Computed properties of TaMn3Ni12 (P4/mmm)

The starting structure is a calculated one from the Alexandria database (agm005896580).

Our DFT code relaxed the cell in PBEsol, with our DFT code's soft PAW datasets, plane waves to 420 eV, Gaussian smearing of 0.1 eV. That geometry also served for r2SCAN (VASP) and OFR2 (VASP). A copy was also relaxed with the machine-learned potential MACE-MPA-0.

Computing times, on virtual CPUs of a shared AMD EPYC server
Method | k-points | One run
PBEsol (our DFT code) | 9×9×2 | 70 s on 2 CPUs
r2SCAN (VASP) | 9×9×2 | not given
OFR2 (VASP) | 9×9×2 | not given
HSE06 (our DFT code) | 9×9×2 | 75 s on 16 CPUs
MACE-MPA-0 | n/a | under 1 s on 1 CPU
One run is the wall time to compute the 16-atom cell from scratch, at fixed geometry with those k-points, plus any analysis of its bands, orbitals and charges, which differs between methods.

The formation energy's elemental references include antiferromagnetic fcc Mn. OFR2 is an orbital-free form of r2SCAN, made for metals, which takes the density's Laplacian in place of the kinetic energy density. The density of states is a broadened average over interpolated bands, and can be 20% or more from the value at the Fermi level itself. Bulk TaMn3Ni12 was computed with parallel spins. At its relaxed geometry under PBEsol, one antiparallel start ends about 25 meV per magnetic atom higher, and no other order was tried.

The crystal is tetragonal, P4/mmm (No. 123), with a = 3.547 Å, c = 14.104 Å. Its sites are Mn 1b (0, 0, 1/2), 2g (0, 0, 0.2564); Ni 1c (1/2, 1/2, 0), 1d (1/2, 1/2, 1/2), 2h (1/2, 1/2, 0.2528), 4i (0, 1/2, 0.1290), 4i (0, 1/2, 0.3776); Ta 1a (0, 0, 0).

Formation energy (eV/atom): PBEsol gives −0.158, MACE-MPA-0 gives −0.192
Bulk modulus (GPa): PBEsol gives 212, MACE-MPA-0 gives 201
Density of states within 0.4 eV of E_F (states/eV per atom): PBEsol gives 0.91, r2SCAN gives 0.56, OFR2 gives 0.78
Shear modulus (GPa): PBEsol gives 108, MACE-MPA-0 gives 99

The hybrid HSE06 in our DFT code disagrees on the density of states within 0.4 eV of E_F, giving 0.25 states/eV per atom.

At 0 K, PBEsol finds no imaginary vibration at the zone centre.